Relaxed structures: SrCdSnH2

Films of SrCdSnH2 with (11-20) faces were cut to different thicknesses. Each has the bulk's composition, and bare surfaces. The in-plane lattice was held at the bulk's, and all atoms relaxed.

The (11-20) surface of SrCdSnH2 (P3m1), 7.1 Å film, relaxed in PBEsol:
15
Lattice="4.6895 0 0 0 8.2322 0 0 0 17.7423" pbc="T T F"
H 4.002 6.108 5.683
Sn 2.199 1.575 6.148
Cd 2.727 7.116 6.485
H 0.411 1.514 6.662
Sr 4.599 3.985 6.72
Sr 0.217 0.298 8.871
Cd 2.486 2.644 8.871
H 4.422 2.848 8.871
Sn 2.183 5.567 8.871
H 0.333 5.673 8.871
Sr 4.599 3.985 11.022
H 0.411 1.514 11.081
Cd 2.727 7.116 11.257
Sn 2.199 1.575 11.594
H 4.002 6.108 12.06

The (11-20) surface of SrCdSnH2 (P3m1), 9.5 Å film, relaxed in PBEsol:
20
Lattice="4.6895 0 0 0 8.2322 0 0 0 20.1135" pbc="T T F"
H 4.074 6.056 5.563
Sn 2.192 1.543 6.243
Cd 2.808 7.091 6.336
H 0.402 1.432 6.72
Sr 4.578 3.931 6.73
H 0.32 5.629 8.703
Sn 2.178 5.581 8.695
Cd 2.462 2.723 8.904
Sr 0.04 0.217 9.003
H 4.392 2.842 8.999
Sr 0.04 4.333 11.111
H 4.392 6.958 11.115
Cd 2.462 6.839 11.21
H 0.32 1.513 11.411
Sn 2.178 1.465 11.419
H 0.402 5.548 13.394
Sr 4.578 8.047 13.384
Cd 2.808 2.975 13.777
Sn 2.192 5.659 13.87
H 4.074 1.94 14.551

The (11-20) surface of SrCdSnH2 (P3m1), 11.9 Å film, relaxed in PBEsol:
25
Lattice="4.6895 0 0 0 8.2322 0 0 0 22.4846" pbc="T T F"
H 4.055 6.061 5.605
Sn 2.173 1.531 6.161
Cd 2.779 7.081 6.389
H 0.396 1.436 6.696
Sr 4.598 3.942 6.724
H 0.32 5.645 8.713
Cd 2.472 2.715 8.797
Sn 2.169 5.56 8.767
Sr 0.044 0.172 8.96
H 4.393 2.827 8.97
H 0.332 1.397 11.242
Sn 2.199 1.428 11.242
Sr 4.659 4.16 11.242
Cd 2.543 6.874 11.242
H 4.434 6.87 11.242
Sr 0.044 0.172 13.525
H 4.393 2.827 13.514
Cd 2.472 2.715 13.687
Sn 2.169 5.56 13.718
H 0.32 5.645 13.771
H 0.396 1.436 15.789
Sr 4.598 3.942 15.761
Cd 2.779 7.081 16.096
Sn 2.173 1.531 16.324
H 4.055 6.061 16.88

The (11-20) surface of SrCdSnH2 (P3m1), 14.2 Å film, relaxed in PBEsol:
30
Lattice="4.6895 0 0 0 8.2322 0 0 0 24.8557" pbc="T T F"
H 4.067 6.049 5.569
Sn 2.18 1.522 6.201
Cd 2.792 7.067 6.355
H 0.395 1.419 6.702
Sr 4.58 3.926 6.724
Sn 2.161 5.544 8.712
H 0.313 5.631 8.681
Cd 2.464 2.703 8.848
Sr 0.05 0.183 8.976
H 4.388 2.818 8.983
Cd 2.553 6.894 11.135
Sr 4.637 4.15 11.236
H 4.438 6.889 11.192
H 0.319 1.404 11.294
Sn 2.176 1.425 11.317
Sn 2.176 5.541 13.539
Sr 4.637 0.034 13.619
H 0.319 5.52 13.562
Cd 2.553 2.778 13.721
H 4.438 2.773 13.664
Sr 0.05 4.299 15.879
H 4.388 6.934 15.873
Cd 2.464 6.819 16.008
Sn 2.161 1.428 16.144
H 0.313 1.515 16.175
Sr 4.58 8.043 18.132
H 0.395 5.535 18.154
Cd 2.792 2.951 18.501
Sn 2.18 5.638 18.655
H 4.067 1.933 19.287
